Tetragonal Al4PSb2As from first principles

This crystal was modelled from Al4PAs3 (I-42m; itself made from AlAs by substitution) by replacing 66.7% of the As by Sb in an ordered pattern.

How was it computed?
The geometry is from PBEsol (VASP, 370 eV cutoff) under symmetry constraints. Single-point runs followed with the hybrid HSE06@PBE (GPAW). Values from the machine-learned potential MACE-MPA-0 follow a separate relaxation.

Computing times, on virtual CPUs of a shared server
Method | k-points | One run
PBEsol (VASP) | 6×6×6 | not given
HSE06@PBE (GPAW) | 4×4×4 | 4.5 min on 4 CPUs
MACE-MPA-0 | n/a | under 1 s on 1 CPU
One run is the wall time to compute the 8-atom cell from scratch, at fixed geometry with those k-points, plus any analysis of its bands, orbitals and charges, which differs between methods.

The formation energy's elemental references include orthorhombic P.

Where are the atoms?
The crystal is tetragonal (I-4). Its primitive cell in extended XYZ format, in Å:
8
Lattice="-2.9368 2.9368 5.8367 2.9368 -2.9368 5.8367 2.9368 2.9368 -5.8367" pbc="T T T"
Al 4.443 1.276 -1.432
Al 1.276 1.431 1.432
Al -1.506 1.661 4.404
Al 1.661 1.506 7.269
P 0 0 0
Sb 2.937 0 2.918
Sb 0 0 5.837
As 0 2.937 2.918

What does the calculation predict?
Method | Band gap (eV) | Formation energy (eV/atom) | Volume per atom (Å³) | Bulk modulus (GPa)
PBEsol | 1.07 | −0.284 | 25.17 | 65
HSE06@PBE | 1.75 | n/a | n/a | n/a
MACE-MPA-0 | n/a | −0.330 | 25.40 | 66

In PBEsol the gap is indirect.

What is known of its stability?
At 0 K, PBEsol finds no imaginary vibration at the zone centre. Its PBEsol energy of mixing from Al4PAs3 and Al4PSb3 in the I-42m structure is +5 meV/atom.